Relaxed structures: HgZn3STe3

In HgZn3STe3, every Zn atom was replaced by Be, Mg, Mn or Cd. Each began in the structure of HgZn3STe3, and the atoms and the lattice relaxed within its symmetry.

HgZn3STe3 (Amm2), relaxed in r2SCAN (our DFT code):
{"group": "Amm2", "cell": {"a": 4.298, "b": 8.542, "c": 12.117}, "sites": [["Hg", "2b", 0.5, 0, 0.7593], ["S", "2a", 0, 0, 0.886], ["Te", "2a", 0, 0, 0.3779], ["Te", "4e", 0.5, 0.2387, 0.1192], ["Zn", "2b", 0.5, 0, 0.2533], ["Zn", "4d", 0, 0.2308, 0.9926]]}

HgZn3STe3 (Amm2), relaxed in vdW-DF2 (VASP):
{"group": "Amm2", "cell": {"a": 4.481, "b": 8.894, "c": 12.655}, "sites": [["Hg", "2b", 0.5, 0, 0.7566], ["S", "2a", 0, 0, 0.8871], ["Te", "2a", 0, 0, 0.3785], ["Te", "4e", 0.5, 0.2362, 0.1187], ["Zn", "2b", 0.5, 0, 0.2549], ["Zn", "4d", 0, 0.2293, 0.9927]]}

HgBe3STe3 (Amm2), relaxed in vdW-DF2 (VASP):
{"group": "Amm2", "cell": {"a": 4.136, "b": 8.292, "c": 11.861}, "sites": [["Be", "2b", 0.5, 0, 0.2528], ["Be", "4d", 0, 0.22, 0.9932], ["Hg", "2b", 0.5, 0, 0.7539], ["S", "2a", 0, 0, 0.9034], ["Te", "2a", 0, 0, 0.3759], ["Te", "4e", 0.5, 0.224, 0.1138]]}

HgBe3STe3 (Amm2), relaxed in r2SCAN+rVV10 (our DFT code):
{"group": "Amm2", "cell": {"a": 4.018, "b": 8.017, "c": 11.449}, "sites": [["Be", "2b", 0.5, 0, 0.251], ["Be", "4d", 0, 0.2269, 0.9926], ["Hg", "2b", 0.5, 0, 0.7592], ["S", "2a", 0, 0, 0.9001], ["Te", "2a", 0, 0, 0.3753], ["Te", "4e", 0.5, 0.2292, 0.1146]]}

HgBe3STe3 (Amm2), relaxed in HSE06 (our DFT code):
{"group": "Amm2", "cell": {"a": 4.022, "b": 8.023, "c": 11.455}, "sites": [["Be", "2b", 0.5, 0, 0.251], ["Be", "4d", 0, 0.2265, 0.9928], ["Hg", "2b", 0.5, 0, 0.7592], ["S", "2a", 0, 0, 0.8998], ["Te", "2a", 0, 0, 0.3753], ["Te", "4e", 0.5, 0.2289, 0.1146]]}

HgMg3STe3 (Amm2), relaxed in vdW-DF2 (VASP):
{"group": "Amm2", "cell": {"a": 4.625, "b": 9.128, "c": 12.881}, "sites": [["Hg", "2b", 0.5, 0, 0.7518], ["Mg", "2b", 0.5, 0, 0.2593], ["Mg", "4d", 0, 0.2262, 0.9907], ["S", "2a", 0, 0, 0.8836], ["Te", "2a", 0, 0, 0.3827], ["Te", "4e", 0.5, 0.2368, 0.1206]]}

HgMg3STe3 (Amm2), relaxed in r2SCAN+rVV10 (our DFT code):
{"group": "Amm2", "cell": {"a": 4.47, "b": 8.924, "c": 12.412}, "sites": [["Hg", "2b", 0.5, 0, 0.7534], ["Mg", "2b", 0.5, 0, 0.2587], ["Mg", "4d", 0, 0.2249, 0.9901], ["S", "2a", 0, 0, 0.8757], ["Te", "2a", 0, 0, 0.3854], ["Te", "4e", 0.5, 0.2421, 0.1233]]}

HgMg3STe3 (Amm2), relaxed in HSE06 (our DFT code):
{"group": "Amm2", "cell": {"a": 4.484, "b": 8.945, "c": 12.494}, "sites": [["Hg", "2b", 0.5, 0, 0.7542], ["Mg", "2b", 0.5, 0, 0.2576], ["Mg", "4d", 0, 0.2254, 0.9904], ["S", "2a", 0, 0, 0.8764], ["Te", "2a", 0, 0, 0.3841], ["Te", "4e", 0.5, 0.2432, 0.1235]]}

HgMn3STe3 (Amm2), spin-polarized, not the ground state, relaxed in PBEsol (our DFT code):
{"group": "Amm2", "cell": {"a": 4.339, "b": 8.685, "c": 12.204}, "sites": [["Hg", "2b", 0.5, 0, 0.7562], ["Mn", "2b", 0.5, 0, 0.2571], ["Mn", "4d", 0, 0.2216, 0.9898], ["S", "2a", 0, 0, 0.8806], ["Te", "2a", 0, 0, 0.3857], ["Te", "4e", 0.5, 0.2381, 0.1205]]}

HgMn3STe3 (Amm2), spin-polarized, not the ground state, relaxed in vdW-DF2 (VASP):
{"group": "Amm2", "cell": {"a": 4.551, "b": 9.032, "c": 12.834}, "sites": [["Hg", "2b", 0.5, 0, 0.7552], ["Mn", "2b", 0.5, 0, 0.2559], ["Mn", "4d", 0, 0.2241, 0.9905], ["S", "2a", 0, 0, 0.8895], ["Te", "2a", 0, 0, 0.3814], ["Te", "4e", 0.5, 0.2346, 0.1185]]}

HgMn3STe3 (Amm2), spin-polarized, not the ground state, relaxed in r2SCAN+rVV10 (our DFT code):
{"group": "Amm2", "cell": {"a": 4.411, "b": 8.827, "c": 12.277}, "sites": [["Hg", "2b", 0.5, 0, 0.7529], ["Mn", "2b", 0.5, 0, 0.2592], ["Mn", "4d", 0, 0.2231, 0.9898], ["S", "2a", 0, 0, 0.8774], ["Te", "2a", 0, 0, 0.3867], ["Te", "4e", 0.5, 0.2391, 0.1221]]}

HgMn3STe3 (Amm2), spin-polarized, not the ground state, relaxed in HSE06 (our DFT code):
{"group": "Amm2", "cell": {"a": 4.459, "b": 8.904, "c": 12.436}, "sites": [["Hg", "2b", 0.5, 0, 0.753], ["Mn", "2b", 0.5, 0, 0.2583], ["Mn", "4d", 0, 0.2245, 0.9904], ["S", "2a", 0, 0, 0.8769], ["Te", "2a", 0, 0, 0.3851], ["Te", "4e", 0.5, 0.2414, 0.1229]]}

HgCd3STe3 (Amm2), relaxed in vdW-DF2 (VASP):
{"group": "Amm2", "cell": {"a": 4.731, "b": 9.419, "c": 13.277}, "sites": [["Cd", "2b", 0.5, 0, 0.2549], ["Cd", "4d", 0, 0.2292, 0.9924], ["Hg", "2b", 0.5, 0, 0.7569], ["S", "2a", 0, 0, 0.8754], ["Te", "2a", 0, 0, 0.3807], ["Te", "4e", 0.5, 0.2461, 0.1237]]}

HgCd3STe3 (Amm2), relaxed in r2SCAN+rVV10 (our DFT code):
{"group": "Amm2", "cell": {"a": 4.506, "b": 9.026, "c": 12.647}, "sites": [["Cd", "2b", 0.5, 0, 0.2545], ["Cd", "4d", 0, 0.228, 0.992], ["Hg", "2b", 0.5, 0, 0.7578], ["S", "2a", 0, 0, 0.872], ["Te", "2a", 0, 0, 0.3822], ["Te", "4e", 0.5, 0.2482, 0.1247]]}

HgCd3STe3 (Amm2), relaxed in HSE06 (our DFT code):
{"group": "Amm2", "cell": {"a": 4.534, "b": 9.076, "c": 12.748}, "sites": [["Cd", "2b", 0.5, 0, 0.2538], ["Cd", "4d", 0, 0.2292, 0.9922], ["Hg", "2b", 0.5, 0, 0.7575], ["S", "2a", 0, 0, 0.873], ["Te", "2a", 0, 0, 0.3811], ["Te", "4e", 0.5, 0.2488, 0.125]]}

HgMn3STe3 (Amm2), held on the lattice of HgZn3STe3, spin-polarized, relaxed in r2SCAN (our DFT code):
{"group": "Amm2", "cell": {"a": 4.3, "b": 8.544, "c": 12.11}, "sites": [["Hg", "2b", 0.5, 0, 0.7503], ["Mn", "2b", 0.5, 0, 0.2636], ["Mn", "4d", 0, 0.2187, 0.99], ["S", "2a", 0, 0, 0.8719], ["Te", "2a", 0, 0, 0.3914], ["Te", "4e", 0.5, 0.2351, 0.1214]]}

HgMn3STe3 (Amm2), held on the lattice of HgZn3STe3, spin-polarized, relaxed in PBEsol (our DFT code):
{"group": "Amm2", "cell": {"a": 4.266, "b": 8.475, "c": 12.009}, "sites": [["Hg", "2b", 0.5, 0, 0.7535], ["Mn", "2b", 0.5, 0, 0.2613], ["Mn", "4d", 0, 0.2176, 0.99], ["S", "2a", 0, 0, 0.8757], ["Te", "2a", 0, 0, 0.3899], ["Te", "4e", 0.5, 0.2343, 0.1198]]}

HgMn3STe3 (Amm2), held on the lattice of HgZn3STe3, spin-polarized, relaxed in vdW-DF2 (VASP):
{"group": "Amm2", "cell": {"a": 4.484, "b": 8.893, "c": 12.654}, "sites": [["Hg", "2b", 0.5, 0, 0.7558], ["Mn", "2b", 0.5, 0, 0.2563], ["Mn", "4d", 0, 0.2241, 0.9905], ["S", "2a", 0, 0, 0.8878], ["Te", "2a", 0, 0, 0.3823], ["Te", "4e", 0.5, 0.2349, 0.1184]]}

HgMn3STe3 (Amm2), held on the lattice of HgZn3STe3, spin-polarized, relaxed in r2SCAN+rVV10 (our DFT code):
{"group": "Amm2", "cell": {"a": 4.276, "b": 8.498, "c": 12.04}, "sites": [["Hg", "2b", 0.5, 0, 0.7463], ["Mn", "2b", 0.5, 0, 0.2674], ["Mn", "4d", 0, 0.2151, 0.9896], ["S", "2a", 0, 0, 0.8683], ["Te", "2a", 0, 0, 0.3958], ["Te", "4e", 0.5, 0.2315, 0.1216]]}

HgMn3STe3 (Amm2), held on the lattice of HgZn3STe3, spin-polarized, relaxed in HSE06 (our DFT code):
{"group": "Amm2", "cell": {"a": 4.316, "b": 8.581, "c": 12.146}, "sites": [["Hg", "2b", 0.5, 0, 0.7493], ["Mn", "2b", 0.5, 0, 0.2642], ["Mn", "4d", 0, 0.2185, 0.9901], ["S", "2a", 0, 0, 0.8695], ["Te", "2a", 0, 0, 0.3922], ["Te", "4e", 0.5, 0.2361, 0.1223]]}
